Relaxed structures: Mo4Se5Te3

In Mo4Se5Te3, every Mo atom was replaced by W or Re. Each began in the structure of Mo4Se5Te3, and the atoms and the lattice relaxed within its symmetry.

W4Se5Te3 (P3m1), relaxed in PBE+D3(BJ) (VASP):
{"group": "P3m1", "cell": {"a": 3.359, "c": 26.311}, "sites": [["Se", "1a", 0, 0, 0.6935], ["Se", "1c", "2/3", "1/3", 0.3141], ["Se", "1c", "2/3", "1/3", 0.4401], ["Se", "1c", "2/3", "1/3", 0.808], ["Se", "1c", "2/3", "1/3", 0.934], ["Te", "1a", 0, 0, 0.0524], ["Te", "1a", 0, 0, 0.1957], ["Te", "1a", 0, 0, 0.559], ["W", "1a", 0, 0, 0.3771], ["W", "1a", 0, 0, 0.871], ["W", "1c", "2/3", "1/3", 0.1241], ["W", "1c", "2/3", "1/3", 0.631]]}

Re4Se5Te3 (P3m1), spin-polarized, unstable to distortion according to a learned potential, relaxed in PBE+D3(BJ) (VASP):
{"group": "P3m1", "cell": {"a": 3.351, "c": 25.814}, "sites": [["Re", "1a", 0, 0, 0.3772], ["Re", "1a", 0, 0, 0.8708], ["Re", "1c", "2/3", "1/3", 0.124], ["Re", "1c", "2/3", "1/3", 0.6326], ["Se", "1a", 0, 0, 0.6938], ["Se", "1c", "2/3", "1/3", 0.3148], ["Se", "1c", "2/3", "1/3", 0.4401], ["Se", "1c", "2/3", "1/3", 0.8086], ["Se", "1c", "2/3", "1/3", 0.9336], ["Te", "1a", 0, 0, 0.0504], ["Te", "1a", 0, 0, 0.1974], ["Te", "1a", 0, 0, 0.5566]]}
